Relaxed structures: SnSi2O6

In SnSi2O6, a fraction x of the Si atoms was replaced by Hf. Every composition used one cell of 9 atoms with 2 of these sites, and the atoms and the lattice relaxed.

SnHf2O6 (C222), relaxed in PBEsol (VASP):
{"group": "C222", "cell": {"a": 6.08, "b": 10.63, "c": 6.703}, "sites": [["Hf", "4k", 0.25, 0.25, 0.3312], ["O", "4h", 0, 0.2137, 0.5], ["O", "8l", 0.1814, 0.3937, 0.1669], ["Sn", "2b", 0, 0.5, 0]]}
